Cd2HfO4 (Fd-3m)

This crystal was derived from Cd2SnO4 (Fd-3m) by replacing Sn by Hf.

LDA: plane-wave DFT (VASP), gave the structure
r2SCAN0: hybrid DFT (VASP), at the LDA geometry
PET-OMAD-S: machine-learned potential, relaxed for itself
r2SCAN: meta-GGA DFT (VASP), relaxed for itself

Computing times, on virtual CPUs of a shared server
Method | k-points | Work | Runs | Total CPU time
LDA (VASP) | 5×5×5 | 6 cells of 14 atoms, relaxed, some with phonons, elastic constants and permittivity | 92 | 5.2 h
r2SCAN (VASP) | 5×5×5 | 6 cells of 14 atoms, relaxed, with phonons | 54 | 9.1 h
r2SCAN0 (VASP) | 3×3×3 | 6 cells of 14 atoms, fixed geometry | 6 | 5.2 h
PET-OMAD-S | n/a | 6 cells of 14 atoms, relaxed, some with phonons and elastic constants | 69 | 0.7 min
This crystal was computed as one of a series. A total includes any relaxation, mostly from another method's geometry, and further runs for band edges, spin states, other properties or references, whose cells and meshes can differ.

The crystal is cubic (Fd-3m). Its primitive cell in extended XYZ format, in Å:
14
Lattice="0 4.5529 4.5529 4.5529 0 4.5529 4.5529 4.5529 0" pbc="T T T"
O 3.426 5.68 5.68
O 5.68 3.426 5.68
O 5.68 5.68 3.426
O 3.426 3.426 3.426
O 7.956 5.703 5.703
O 5.703 7.956 5.703
O 5.703 5.703 7.956
O 7.956 7.956 7.956
Cd 1.138 3.415 3.415
Cd 3.415 1.138 3.415
Cd 3.415 3.415 1.138
Cd 1.138 1.138 1.138
Hf 4.553 4.553 4.553
Hf 6.829 6.829 6.829

Hf has 4 O at 1.95 Å; Cd has 6 O at 2.29 Å.

Property | Method and value
Band gap (eV) | LDA gives 1.93, r2SCAN0 gives 4.68, r2SCAN gives 2.47
Formation energy (eV/atom) | LDA gives −2.288
Volume per atom (Å³) | LDA gives 13.48, PET-OMAD-S gives 13.83, r2SCAN gives 14.01
Mean static permittivity | LDA gives 10.0
Bulk modulus (GPa) | LDA gives 162, PET-OMAD-S gives 141
Harmonic-mean electron mass (m_e) | LDA gives 0.360
Harmonic-mean hole mass (m_e) | LDA gives 1.58
Mean electronic permittivity | LDA gives 4.48

In LDA the gap is direct; the valence edge is mainly O p; the conduction edge is mainly O s and Cd s.

At 0 K, LDA finds no imaginary vibration at the zone centre.